Relaxed structures: ZrTi2MoSi8

A uniaxial stress strained ZrTi2MoSi8 along [001]. Positive strain is tensile. Indices refer to the conventional cell of the ordered crystal (C222). The atoms and the rest of the lattice relaxed, so that the only stress is the imposed one.

ZrTi2MoSi8 (C222), -1.2% uniaxial strain along [001], relaxed in PBE (GPAW):
{"group": "C222", "cell": {"a": 8.379, "b": 8.696, "c": 4.784}, "sites": [["Mo", "2d", 0, 0, 0.5], ["Si", "4e", 0.1584, 0, 0], ["Si", "4f", 0.1664, 0.5, 0.5], ["Si", "8l", 0.0944, 0.2444, 0.7452], ["Ti", "4k", 0.25, 0.25, 0.2465], ["Zr", "2b", 0, 0.5, 0]]}

ZrTi2MoSi8 (C222), -2.4% uniaxial strain along [001], relaxed in PBE (GPAW):
{"group": "C222", "cell": {"a": 8.391, "b": 8.72, "c": 4.726}, "sites": [["Mo", "2d", 0, 0, 0.5], ["Si", "4e", 0.1583, 0, 0], ["Si", "4f", 0.1668, 0.5, 0.5], ["Si", "8l", 0.0945, 0.2444, 0.7455], ["Ti", "4k", 0.25, 0.25, 0.2467], ["Zr", "2b", 0, 0.5, 0]]}

ZrTi2MoSi8 (C222), -3.6% uniaxial strain along [001], relaxed in PBE (GPAW):
{"group": "C222", "cell": {"a": 8.407, "b": 8.746, "c": 4.668}, "sites": [["Mo", "2d", 0, 0, 0.5], ["Si", "4e", 0.1582, 0, 0], ["Si", "4f", 0.1676, 0.5, 0.5], ["Si", "8l", 0.0944, 0.2444, 0.7457], ["Ti", "4k", 0.25, 0.25, 0.2468], ["Zr", "2b", 0, 0.5, 0]]}

ZrTi2MoSi8 (C222), -3.6% uniaxial strain along [001], other dimensions held, relaxed in PBE (GPAW):
{"group": "C222", "cell": {"a": 8.37, "b": 8.673, "c": 4.668}, "sites": [["Mo", "2d", 0, 0, 0.5], ["Si", "4e", 0.1585, 0, 0], ["Si", "4f", 0.1674, 0.5, 0.5], ["Si", "8l", 0.0943, 0.2446, 0.7457], ["Ti", "4k", 0.25, 0.25, 0.2468], ["Zr", "2b", 0, 0.5, 0]]}
